Magnetic moments of Y5Fe5In (Cmcm)

The starting structure is that of Y5Co5Ga (Cmcm), with Co replaced by Fe, and Ga replaced by In.

Method
VASP relaxed the atoms and the lattice in PBE, with PBE PAW potentials (Fe_pv, Y_sv, In_d), a 520 eV cutoff, Gaussian smearing of 0.1 eV and 7×7×1 k-points along the computed cell's own vectors. The spins are collinear and spin–orbit coupling is left out, so no moment has an orbital part. An atom's moment is the part within a sphere round it, so the atoms' moments needn't add up to the cell's. In a test, such moments on V to Ni lay typically 0.2 to 0.4 μB from measured ordered moments. In a test, a search of spin orders like the one below ended with antiparallel spins for three in four known antiferromagnets, and with parallel ones for seven in eight ferromagnets.

Computing times, on virtual CPUs of a shared Intel Xeon server
Method | k-points | Work | Runs | Total CPU time
PBE (VASP) | 7×7×1 | 1 cell of 22 atoms, relaxed | 6 | 30 h
A total includes any relaxation, mostly from another method's geometry, and further runs for band edges, spin states, other properties or references, whose cells and meshes can differ.

The PBE formation energy is against the pure elements, each relaxed by the same method, and has no fitted corrections. In a test on known compounds, such values lay typically 0.05 eV per atom from measured enthalpies, and over 0.18 in one case of ten. It doesn't show whether the crystal is stable against other compounds.

Structure
The crystal is orthorhombic (Cmcm). Its 22-atom cell in fractional coordinates:
a, b, c = 5.496, 5.496, 20.812 Å; α, β, γ = 90°, 90°, 133.87°
Fe 0.3015 0.6985 0.156
Fe 0.5904 0.4096 0.9332
Fe 0.3913 0.6087 0.25
Fe 0.4096 0.5904 0.4332
Fe 0.6087 0.3913 0.75
Fe 0.4096 0.5904 0.0668
Fe 0.6985 0.3015 0.844
Fe 0.6985 0.3015 0.656
Fe 0.5904 0.4096 0.5668
Fe 0.3015 0.6985 0.344
Y 0.2969 0.7031 0.75
Y 0.2945 0.7055 0.5676
Y 0.9937 0.0063 0.3404
Y 0.7031 0.2969 0.25
Y 0.7055 0.2945 0.0676
Y 0.0063 0.9937 0.8404
Y 0.9937 0.0063 0.1596
Y 0.7055 0.2945 0.4324
Y 0.0063 0.9937 0.6596
Y 0.2945 0.7055 0.9324
In 0 0 0
In 0 0 0.5

Spin moments in μB, in the same order of atoms:
PBE: 0.32 1.50 −0.84 1.50 −0.84 1.50 0.32 0.32 1.50 0.32 0.07 −0.14 −0.05 0.07 −0.14 −0.05 −0.05 −0.14 −0.05 −0.14 −0.05 −0.05

Results
Property | Method and value
Net spin moment of the 22-atom cell | PBE gives 4.72 μB
Formation energy | PBE gives −0.063 eV/atom
Volume | PBE gives 20.60 Å³ per atom

In PBE the state given has antiparallel spins that don't cancel, and no gap or one of under 0.1 eV. Its spins started with sizes of 3 μB on Fe. The crystal was first relaxed from a start with parallel spins, and two other patterns of signs were then tried at that geometry. The first state is the one given. The nearest other had antiparallel spins that cancel, and lay 13 meV per atom of Fe above it. An order that wasn't tried may lie lower. The relaxation kept the symmetry of the atoms and their starting spins. Any distortions of under 0.02 Å were then averaged out.